Crystal record: MgSnS2 (P4mm)

MgSnS2 was modelled from CdSnO2 (P4mm; itself made from SnO by substitution) by replacing O by S, then replacing Cd by Mg.

Method
Structure relaxed by rev-vdW-DF2 in the program Quantum ESPRESSO. Also run on that structure: SCAN (VASP) and optB86b-vdW (VASP).

Computing times, on virtual CPUs of a shared server
Method | k-points | One run
rev-vdW-DF2 (Quantum ESPRESSO) | 8×8×10 | 93 s on 8 CPUs
optB86b-vdW (VASP) | 8×8×10 | not given
SCAN (VASP) | 8×8×10 | not given
One run is the wall time to compute the 4-atom cell from scratch, at fixed geometry with those k-points, plus any analysis of its bands, orbitals and charges, which differs between methods.

A machine-learned potential finds that this structure, once disturbed, distorts and gains at least 134 meV per atom. The formation energy's elemental references include the S8 molecule. In SCAN, the conduction edge lies off the points of symmetry and was only roughly located, which at times puts the electron mass 10% or more off. In SCAN and optB86b-vdW, the valence edge lies off the points of symmetry and was only roughly located, which at times puts the hole mass 10% or more off.

Structure
The crystal is tetragonal (P4mm). Its primitive cell in POSCAR format:
MgSnS2
1.0
4.9119 0 0
0 4.9119 0
0 0 4.0697
S Mg Sn
2 1 1
Direct
0.5 0 0.064
0 0.5 0.064
0 0 0.1366
0.5 0.5 0.7353

Mg has 4 S at 2.47 Å; Sn has 4 S at 2.80 Å.

Properties
Property | rev-vdW-DF2 | SCAN | optB86b-vdW
Band gap (eV) | 0.65 | 0.99 | 0.69
Formation energy (eV/atom) | −0.805 | n/a | n/a
Volume per atom (Å³) | 24.55 | n/a | n/a
Harmonic-mean electron mass (m_e) | n/a | 0.289 | 0.366
Harmonic-mean hole mass (m_e) | n/a | 0.74 | 0.74

In rev-vdW-DF2 the gap is indirect; the valence edge is mainly S p and Sn s. Local-orbital LDA in the program CP2K has no result, as its relaxation didn't settle in 14 steps.